Trigonal LaFe from first principles

The starting structure is a calculated one from the Alexandria database (agm003164167).

How was it computed?
Structure relaxed by PBEsol in a DFT program. Also run on that structure: the hybrid HSE06. Relaxed separately: the machine-learned potential MACE-MPA-0 and r2SCAN.

Computing times, on virtual CPUs of a shared AMD EPYC server
Method | k-points | One run
PBEsol | 11×11×11 | 61 s on 1 CPU
r2SCAN | 11×11×11 | 94 s on 1 CPU
HSE06 | 10×10×10 | 1.8 min on 16 CPUs
HSEsol | 10×10×10 | 87 s on 16 CPUs
MACE-MPA-0 | n/a | under 1 s on 1 CPU
PBEsol+DMFT (w2dynamics) | 10×10×10 | not given
One run is the wall time to compute the 4-atom cell from scratch, at fixed geometry with those k-points, plus any analysis of its bands, orbitals and charges, which differs between methods. DMFT's k-points and times are for primitive cells, which can have fewer atoms, and one run covers its bands and all the iterations of its loop.

HSE06 tends to make a metal's bands too wide and its moments too large, so a GGA is often nearer to measurement. The density of states is a broadened average over interpolated bands, and can be 20% or more from the value at the Fermi level itself. Bulk LaFe was computed with parallel spins. At its relaxed geometry under PBEsol, one antiparallel start ends within 15 meV per magnetic atom, so the true order is left open. A review of the runs doubts the spin moment per atom from HSE06 and HSEsol, as the result may owe much to the strain of another method's geometry.

Where are the atoms?
The crystal is trigonal (R-3m). Its primitive cell in fractional coordinates:
a, b, c = 3.942, 3.942, 7.443 Å; α, β, γ = 90°, 105.36°, 120°
Fe 0.6647 0.3323 0.997
Fe 0.3353 0.6677 0.003
La 0.1785 0.0892 0.2677
La 0.8215 0.9108 0.7323

What does the calculation predict?
Property | Method and value
Formation energy (eV/atom) | PBEsol gives 0.050, MACE-MPA-0 gives 0.022
Spin moment per atom (μB) | PBEsol gives 0.58, HSE06 gives 1.12, r2SCAN gives 0.93
Volume per atom (Å³) | PBEsol gives 23.84, MACE-MPA-0 gives 25.94
Bulk modulus (GPa) | PBEsol gives 29
Density of states at E_F (states/eV per atom) | PBEsol gives 1.04, HSE06 gives 0.71, r2SCAN gives 1.05
Shear modulus (GPa) | PBEsol gives 9
Highest phonon at Γ (cm⁻¹) | PBEsol gives 286, MACE-MPA-0 gives 179

It has no band gap in PBEsol, and the states at the Fermi level are mainly La d and Fe d. It has none in HSE06 or HSEsol either. Dynamical mean-field theory (PBEsol+DMFT in w2dynamics; U = 6.6 eV and J = 0.82 eV on Fe d; no 4f states) describes the paramagnet at 600 K. Such results depend on U and J. The paramagnet is a metal whose quasiparticles are damped, so its mass enhancement is rough. It has a mass enhancement of 1.9 and unscreened d moments of up to 0.9 μB.

What is known of its stability?
At 0 K, PBEsol finds no imaginary vibration at the zone centre, though MACE-MPA-0 finds almost no stiffness against one strain. In PBEsol it is unstable against its elements.